Relaxed structures: MgInVCl6

In MgInVCl6, every V atom was replaced by Mn, Fe or Co. Each began in the structure of MgInVCl6, and the atoms and the lattice relaxed within its symmetry.

MgInVCl6 (P312), spin-polarized, relaxed in r2SCAN (VASP):
{"group": "P312", "cell": {"a": 6.379, "c": 6.524}, "sites": [["Cl", "6l", 0.3435, 0.0443, 0.7859], ["In", "1d", "1/3", "2/3", 0.5], ["Mg", "1a", 0, 0, 0], ["V", "1e", "2/3", "1/3", 0]]}

MgInVCl6 (P312), spin-polarized, relaxed in PBEsol (VASP):
{"group": "P312", "cell": {"a": 6.31, "c": 6.683}, "sites": [["Cl", "6l", 0.3476, 0.0452, 0.7935], ["In", "1d", "1/3", "2/3", 0.5], ["Mg", "1a", 0, 0, 0], ["V", "1e", "2/3", "1/3", 0]]}

MgInMnCl6 (P312), spin-polarized, unstable to distortion according to a learned potential, relaxed in PBEsol (VASP):
{"group": "P312", "cell": {"a": 6.345, "c": 6.038}, "sites": [["Cl", "6l", 0.3385, 0.026, 0.7688], ["In", "1d", "1/3", "2/3", 0.5], ["Mg", "1a", 0, 0, 0], ["Mn", "1e", "2/3", "1/3", 0]]}

MgInFeCl6 (P312), spin-polarized, unstable to distortion according to a learned potential, relaxed in PBEsol (VASP):
{"group": "P312", "cell": {"a": 6.306, "c": 6.039}, "sites": [["Cl", "6l", 0.3435, 0.0324, 0.7717], ["Fe", "1e", "2/3", "1/3", 0], ["In", "1d", "1/3", "2/3", 0.5], ["Mg", "1a", 0, 0, 0]]}

MgInCoCl6 (P312), relaxed in PBEsol (VASP):
{"group": "P312", "cell": {"a": 6.161, "c": 6.497}, "sites": [["Cl", "6l", 0.3627, 0.0462, 0.7979], ["Co", "1e", "2/3", "1/3", 0], ["In", "1d", "1/3", "2/3", 0.5], ["Mg", "1a", 0, 0, 0]]}
